Relaxed structures: Cs2MgI4

Films of Cs2MgI4 with (100) faces were cut to different thicknesses. Each has the bulk's composition, and bare surfaces. Indices refer to the conventional cell of the ordered crystal (I4/mmm). The in-plane lattice was held at the bulk's, and all atoms relaxed.

The (100) surface of Cs2MgI4 (I4/mmm), 5.8 Å film, relaxed in HSE06:
14
Lattice="18.9447 0 0 0 5.9034 0 0 0 15.8991" pbc="T T F"
I 0 0 5.752
Cs 2.761 2.952 6.591
Cs 16.184 2.952 6.591
I 9.472 0 6.736
I 6.678 2.952 6.854
I 12.267 2.952 6.854
Mg 9.472 2.952 7.354
Mg 0 0 8.545
I 2.795 0 9.045
I 16.15 0 9.045
I 0 2.952 9.163
Cs 6.712 0 9.308
Cs 12.233 0 9.308
I 9.472 2.952 10.147

The (100) surface of Cs2MgI4 (I4/mmm), 5.8 Å film, relaxed in PBEsol:
14
Lattice="18.5755 0 0 0 5.798 0 0 0 15.8991" pbc="T T F"
I 0 0 5.798
Cs 2.675 2.899 6.633
Cs 15.901 2.899 6.633
I 9.288 0 6.669
I 6.49 2.899 6.868
I 12.085 2.899 6.868
Mg 9.288 2.899 7.316
Mg 0 0 8.583
I 2.798 0 9.031
I 15.778 0 9.031
I 0 2.899 9.23
Cs 6.613 0 9.266
Cs 11.962 0 9.266
I 9.288 2.899 10.101

The (100) surface of Cs2MgI4 (I4/mmm), 5.8 Å film, relaxed in r2SCAN:
14
Lattice="18.9459 0 0 0 5.8786 0 0 0 15.8991" pbc="T T F"
I 0 0 5.776
Cs 2.755 2.939 6.584
Cs 16.191 2.939 6.584
I 9.473 0 6.698
I 6.655 2.939 6.844
I 12.29 2.939 6.844
Mg 9.473 2.939 7.32
Mg 0 0 8.579
I 2.818 0 9.055
I 16.128 0 9.055
I 0 2.939 9.201
Cs 6.718 0 9.315
Cs 12.228 0 9.315
I 9.473 2.939 10.123

The (100) surface of Cs2MgI4 (I4/mmm), 8.7 Å film, relaxed in HSE06:
21
Lattice="18.9447 0 0 0 5.9034 0 0 0 18.7981" pbc="T T F"
I 9.472 0 6.205
I 6.637 2.952 6.428
I 12.308 2.952 6.428
I 0 0 6.469
Mg 9.472 2.952 6.573
Cs 2.812 2.952 6.741
Cs 16.132 2.952 6.741
Mg 0 0 9.399
I 2.983 0 9.399
Cs 6.958 0 9.399
Cs 11.987 0 9.399
I 15.962 0 9.399
I 0 2.952 9.399
I 9.472 2.952 9.399
Cs 2.812 2.952 12.057
Cs 16.132 2.952 12.057
Mg 9.472 2.952 12.225
I 0 0 12.329
I 6.637 2.952 12.37
I 12.308 2.952 12.37
I 9.472 0 12.594

The (100) surface of Cs2MgI4 (I4/mmm), 8.7 Å film, relaxed in PBEsol:
21
Lattice="18.5755 0 0 0 5.798 0 0 0 18.7981" pbc="T T F"
I 9.288 0 6.22
I 0 0 6.487
I 6.452 2.899 6.53
I 12.123 2.899 6.53
Mg 9.288 2.899 6.596
Cs 2.733 2.899 6.801
Cs 15.842 2.899 6.801
Mg 0 0 9.399
I 2.95 0 9.399
Cs 6.828 0 9.399
Cs 11.748 0 9.399
I 15.625 0 9.399
I 0 2.899 9.399
I 9.288 2.899 9.399
Cs 2.733 2.899 11.998
Cs 15.842 2.899 11.998
Mg 9.288 2.899 12.202
I 0 0 12.311
I 6.452 2.899 12.268
I 12.123 2.899 12.268
I 9.288 0 12.578

The (100) surface of Cs2MgI4 (I4/mmm), 8.7 Å film, relaxed in r2SCAN:
21
Lattice="18.9459 0 0 0 5.8786 0 0 0 18.7981" pbc="T T F"
I 9.473 0 6.176
I 0 0 6.454
I 6.614 2.939 6.469
I 12.331 2.939 6.469
Mg 9.473 2.939 6.578
Cs 2.801 2.939 6.735
Cs 16.145 2.939 6.735
Mg 0 0 9.399
I 2.996 0 9.399
Cs 6.946 0 9.399
Cs 12 0 9.399
I 15.95 0 9.399
I 0 2.939 9.399
I 9.473 2.939 9.399
Cs 2.801 2.939 12.063
Cs 16.145 2.939 12.063
Mg 9.473 2.939 12.22
I 0 0 12.344
I 6.614 2.939 12.329
I 12.331 2.939 12.329
I 9.473 0 12.622

The (100) surface of Cs2MgI4 (I4/mmm), 11.6 Å film, relaxed in HSE06:
28
Lattice="18.9447 0 0 0 5.9034 0 0 0 21.6972" pbc="T T F"
I 0 0 6.074
I 9.472 0 6.357
Cs 2.793 2.952 6.612
I 6.659 2.952 6.57
I 12.285 2.952 6.57
Cs 16.152 2.952 6.612
Mg 9.472 2.952 6.851
Mg 0 0 8.926
I 2.923 0 9.138
I 16.022 0 9.138
I 0 2.952 9.228
Cs 6.873 0 9.261
Cs 12.071 0 9.261
I 9.472 2.952 9.677
I 0 0 12.02
Cs 2.599 2.952 12.436
Cs 16.346 2.952 12.436
I 9.472 0 12.469
I 6.55 2.952 12.559
I 12.395 2.952 12.559
Mg 9.472 2.952 12.771
Mg 0 0 14.846
I 2.813 0 15.127
Cs 6.68 0 15.085
Cs 12.265 0 15.085
I 16.132 0 15.127
I 0 2.952 15.34
I 9.472 2.952 15.624

The (100) surface of Cs2MgI4 (I4/mmm), 11.6 Å film, relaxed in PBEsol:
28
Lattice="18.5755 0 0 0 5.798 0 0 0 21.6972" pbc="T T F"
I 0 0 6.155
I 9.288 0 6.379
Cs 2.71 2.899 6.726
I 6.473 2.899 6.675
I 12.102 2.899 6.675
Cs 15.865 2.899 6.726
Mg 9.288 2.899 6.876
Mg 0 0 8.993
I 2.908 0 9.201
I 15.667 0 9.201
Cs 6.749 0 9.293
Cs 11.826 0 9.293
I 0 2.899 9.317
I 9.288 2.899 9.689
I 0 0 12.008
I 9.288 0 12.38
Cs 2.539 2.899 12.404
Cs 16.037 2.899 12.404
I 6.379 2.899 12.496
I 12.196 2.899 12.496
Mg 9.288 2.899 12.704
Mg 0 0 14.821
I 2.815 0 15.022
Cs 6.578 0 14.971
Cs 11.998 0 14.971
I 15.761 0 15.022
I 0 2.899 15.318
I 9.288 2.899 15.542

The (100) surface of Cs2MgI4 (I4/mmm), 11.6 Å film, relaxed in r2SCAN:
28
Lattice="18.9459 0 0 0 5.8786 0 0 0 21.6972" pbc="T T F"
I 0 0 6.107
I 9.473 0 6.347
Cs 2.795 2.939 6.626
I 6.637 2.939 6.604
I 12.309 2.939 6.604
Cs 16.151 2.939 6.626
Mg 9.473 2.939 6.844
Mg 0 0 8.968
I 2.949 0 9.182
I 15.996 0 9.182
I 0 2.939 9.245
Cs 6.87 0 9.309
Cs 12.076 0 9.309
I 9.473 2.939 9.67
I 0 0 12.027
Cs 2.603 2.939 12.388
Cs 16.343 2.939 12.388
I 9.473 0 12.452
I 6.523 2.939 12.515
I 12.422 2.939 12.515
Mg 9.473 2.939 12.729
Mg 0 0 14.853
I 2.836 0 15.093
Cs 6.678 0 15.072
Cs 12.268 0 15.072
I 16.109 0 15.093
I 0 2.939 15.35
I 9.473 2.939 15.59

The (100) surface of Cs2MgI4 (I4/mmm), 14.5 Å film, relaxed in HSE06:
35
Lattice="18.9447 0 0 0 5.9034 0 0 0 24.5962" pbc="T T F"
I 9.472 0 6.144
I 0 0 6.318
I 6.642 2.952 6.382
I 12.303 2.952 6.382
Mg 9.472 2.952 6.572
Cs 2.787 2.952 6.735
Cs 16.158 2.952 6.735
Mg 0 0 9.206
Cs 6.893 0 9.184
Cs 12.051 0 9.184
I 2.927 0 9.335
I 16.018 0 9.335
I 0 2.952 9.387
I 9.472 2.952 9.398
I 0 0 12.298
I 9.472 0 12.298
Cs 2.683 2.952 12.298
I 6.556 2.952 12.298
Mg 9.472 2.952 12.298
I 12.389 2.952 12.298
Cs 16.262 2.952 12.298
I 0 2.952 15.209
I 9.472 2.952 15.198
I 2.927 0 15.261
I 16.018 0 15.261
Mg 0 0 15.39
Cs 6.893 0 15.412
Cs 12.051 0 15.412
Cs 2.787 2.952 17.861
Cs 16.158 2.952 17.861
Mg 9.472 2.952 18.025
I 6.642 2.952 18.215
I 12.303 2.952 18.215
I 0 0 18.278
I 9.472 0 18.452

The (100) surface of Cs2MgI4 (I4/mmm), 14.5 Å film, relaxed in PBEsol:
35
Lattice="18.5755 0 0 0 5.798 0 0 0 24.5962" pbc="T T F"
I 9.288 0 6.204
I 0 0 6.409
I 6.457 2.899 6.524
I 12.118 2.899 6.524
Mg 9.288 2.899 6.633
Cs 2.712 2.899 6.869
Cs 15.864 2.899 6.869
Cs 6.77 0 9.249
Cs 11.805 0 9.249
Mg 0 0 9.275
I 2.911 0 9.412
I 15.664 0 9.412
I 9.288 2.899 9.44
I 0 2.899 9.476
I 0 0 12.298
I 9.288 0 12.298
Cs 2.634 2.899 12.298
I 6.389 2.899 12.298
Mg 9.288 2.899 12.298
I 12.186 2.899 12.298
Cs 15.942 2.899 12.298
I 0 2.899 15.12
I 2.911 0 15.184
I 15.664 0 15.184
I 9.288 2.899 15.157
Mg 0 0 15.321
Cs 6.77 0 15.347
Cs 11.805 0 15.347
Cs 2.712 2.899 17.728
Cs 15.864 2.899 17.728
Mg 9.288 2.899 17.963
I 6.457 2.899 18.073
I 12.118 2.899 18.073
I 0 0 18.188
I 9.288 0 18.392

The (100) surface of Cs2MgI4 (I4/mmm), 14.5 Å film, relaxed in r2SCAN:
35
Lattice="18.9459 0 0 0 5.8786 0 0 0 24.5962" pbc="T T F"
I 9.473 0 6.139
I 0 0 6.33
I 6.621 2.939 6.427
I 12.325 2.939 6.427
Mg 9.473 2.939 6.584
Cs 2.785 2.939 6.744
Cs 16.161 2.939 6.744
Mg 0 0 9.226
Cs 6.885 0 9.219
Cs 12.061 0 9.219
I 2.95 0 9.361
I 15.995 0 9.361
I 0 2.939 9.399
I 9.473 2.939 9.408
I 0 0 12.298
I 9.473 0 12.298
Cs 2.684 2.939 12.298
I 6.532 2.939 12.298
Mg 9.473 2.939 12.298
I 12.414 2.939 12.298
Cs 16.261 2.939 12.298
I 2.95 0 15.236
I 15.995 0 15.236
I 0 2.939 15.197
I 9.473 2.939 15.188
Mg 0 0 15.37
Cs 6.885 0 15.377
Cs 12.061 0 15.377
Cs 2.785 2.939 17.852
Cs 16.161 2.939 17.852
Mg 9.473 2.939 18.012
I 6.621 2.939 18.17
I 12.325 2.939 18.17
I 0 0 18.266
I 9.473 0 18.457
